Relaxed structures: Co

Films of Co with (111) faces were cut to different thicknesses. Each has the bulk's composition, and bare surfaces. The in-plane lattice was held at the bulk's, and all atoms relaxed.

The (111) surface of Co (Fd-3m), 5.6 Å film, spin-polarized, relaxed in PBE (VASP):
9
Lattice="4.5979 0 0 -2.299 3.9819 0 0 0 16.7598" pbc="T T F"
Co 0 1.303 6.534
Co -1.17 3.33 6.534
Co 1.17 3.33 6.534
Co 2.299 1.327 7.877
Co 0 2.655 8.38
Co 0 0 8.883
Co 2.299 0.024 10.226
Co 1.17 1.979 10.226
Co 3.428 1.979 10.226

The (111) surface of Co (Fd-3m), 5.6 Å film, spin-polarized, relaxed in PBEsol (our DFT code):
9
Lattice="4.5351 0 0 -2.2676 3.9276 0 0 0 16.7598" pbc="T T F"
Co 0 1.285 6.559
Co -1.154 3.285 6.559
Co 1.154 3.285 6.559
Co 2.268 1.309 7.891
Co 0 2.618 8.38
Co 0 0 8.869
Co 2.268 0.024 10.201
Co 1.154 1.952 10.201
Co 3.381 1.952 10.201

The (111) surface of Co (Fd-3m), 9.4 Å film, spin-polarized, relaxed in PBE (VASP):
15
Lattice="4.5979 0 0 -2.299 3.9819 0 0 0 20.5196" pbc="T T F"
Co 0 1.302 6.534
Co -1.172 3.331 6.534
Co 1.172 3.331 6.534
Co 2.299 1.327 7.927
Co 0 2.655 8.367
Co 0 0 8.873
Co 2.299 0 10.26
Co -1.149 1.991 10.26
Co 1.149 1.991 10.26
Co 0 0 11.646
Co 2.299 1.327 12.152
Co 0 2.655 12.592
Co 1.127 0.651 13.986
Co 3.471 0.651 13.986
Co 2.299 2.68 13.986

The (111) surface of Co (Fd-3m), 9.4 Å film, spin-polarized, relaxed in PBEsol (our DFT code):
15
Lattice="4.5351 0 0 -2.2676 3.9276 0 0 0 20.5196" pbc="T T F"
Co 0 1.284 6.587
Co -1.156 3.286 6.587
Co 1.156 3.286 6.587
Co 2.268 1.309 7.964
Co 0 2.618 8.396
Co 0 0 8.898
Co 2.268 0 10.26
Co -1.134 1.964 10.26
Co 1.134 1.964 10.26
Co 0 0 11.622
Co 2.268 1.309 12.124
Co 0 2.618 12.555
Co 1.112 0.642 13.932
Co 3.424 0.642 13.932
Co 2.268 2.644 13.932

The (111) surface of Co (Fd-3m), 13.2 Å film, spin-polarized, relaxed in PBE (VASP):
21
Lattice="4.5979 0 0 -2.299 3.9819 0 0 0 24.2794" pbc="T T F"
Co 0 1.302 6.535
Co -1.171 3.331 6.535
Co 1.171 3.331 6.535
Co 2.299 1.327 7.936
Co 0 2.655 8.367
Co 0 0 8.894
Co -1.148 1.992 10.262
Co 1.148 1.992 10.262
Co 0 3.98 10.262
Co 0 0 11.681
Co 2.299 1.327 12.14
Co 0 2.655 12.598
Co 1.148 0.663 14.017
Co 3.45 0.663 14.017
Co 2.299 2.656 14.017
Co 0 2.655 15.386
Co 0 0 15.913
Co 2.299 1.327 16.344
Co 0 1.353 17.745
Co -1.127 3.306 17.745
Co 1.127 3.306 17.745

The (111) surface of Co (Fd-3m), 13.2 Å film, spin-polarized, relaxed in PBEsol (our DFT code):
21
Lattice="4.5351 0 0 -2.2676 3.9276 0 0 0 24.2794" pbc="T T F"
Co 0 1.284 6.613
Co -1.156 3.286 6.613
Co 1.156 3.286 6.613
Co 2.268 1.309 7.996
Co 0 2.618 8.42
Co 0 0 8.942
Co -1.132 1.965 10.289
Co 1.132 1.965 10.289
Co 0 3.926 10.289
Co 0 0 11.687
Co 2.268 1.309 12.14
Co 0 2.618 12.593
Co 1.132 0.654 13.991
Co 3.403 0.654 13.991
Co 2.268 2.62 13.991
Co 0 2.618 15.337
Co 0 0 15.859
Co 2.268 1.309 16.283
Co 0 1.335 17.666
Co -1.112 3.26 17.666
Co 1.112 3.26 17.666
